Crystal record: ZrSn3S8 (P2/m)

The starting structure is that of SnS2 (P-3m1), with 1/4 of the Sn replaced by Zr in one ordered arrangement.

GPAW relaxed the cell in PBE+D3(BJ), with GPAW's PBE PAW data sets, plane waves to 550 eV, Gaussian smearing of 0.02 eV, D3(BJ) dispersion. That geometry also served for the hybrid HSE06@PBE (GPAW). A copy was also relaxed with the machine-learned potential MACE-MPA-0+D3(BJ).

Computing times, on virtual CPUs of a shared server
Method | k-points | One run
PBE+D3(BJ) (GPAW) | 3×7×3 | 3.8 min on 2 CPUs
LAK (VASP) | 3×7×3 | not given
HSE06@PBE (GPAW) | 2×4×2 | 2.5 min on 4 CPUs
MACE-MPA-0+D3(BJ) | n/a | under 1 s on 1 CPU
One run is the wall time to compute the 12-atom cell from scratch, at fixed geometry with those k-points, plus any analysis of its bands, orbitals and charges, which differs between methods.

The formation energy's elemental references include the S8 molecule.

Property | PBE+D3(BJ) | HSE06@PBE | MACE-MPA-0+D3(BJ)
Band gap (eV) | 0.46 | 1.34 | n/a
Formation energy (eV/atom) | −0.804 | n/a | −0.802
Volume per atom (Å³) | 22.37 | n/a | 22.18
Bulk modulus (GPa) | n/a | n/a | 45

In PBE+D3(BJ) the gap is indirect; the valence edge is mainly S p; the conduction edge is mainly Zr d, Sn s and S p. Local-orbital LDA in the program SIESTA disagrees on the band gap, giving 0.09 eV.

At 0 K, MACE-MPA-0+D3(BJ) finds no imaginary vibration in a supercell of 24 atoms.

The crystal is monoclinic (P2/m). Its primitive cell in POSCAR format:
ZrSn3S8
1.0
8.4942 0 -0.3225
0 3.6517 0
-0.5023 0 8.6726
S Zr Sn
8 1 3
Direct
0.5407 0.5 0.708
0.4593 0.5 0.292
0.7894 0 0.4569
0.7125 0 0.0454
0.0358 0.5 0.2064
0.9642 0.5 0.7936
0.2875 0 0.9546
0.2106 0 0.5431
0 0.5 0.5
0.7529 0 0.7528
0.2471 0 0.2472
0.5 0.5 0